Relaxed structures: Ag3Zn3Sn2

In Ag3Zn3Sn2, every Zn atom was replaced by Li, Ga or Hg. Each began in the structure of Ag3Zn3Sn2, and the atoms and the lattice relaxed within its symmetry.

Ag3Li3Sn2 (Pmm2), held on the lattice of Ag3Zn3Sn2, relaxed in PBE (VASP):
{"group": "Pmm2", "cell": {"a": 4.496, "b": 5.964, "c": 5.817}, "sites": [["Ag", "1b", 0, 0.5, 0.3577], ["Ag", "2h", 0.5, 0.2479, 0.135], ["Li", "1c", 0.5, 0, 0.6512], ["Li", "2g", 0, 0.25, 0.8502], ["Sn", "1a", 0, 0, 0.3448], ["Sn", "1d", 0.5, 0.5, 0.6758]]}
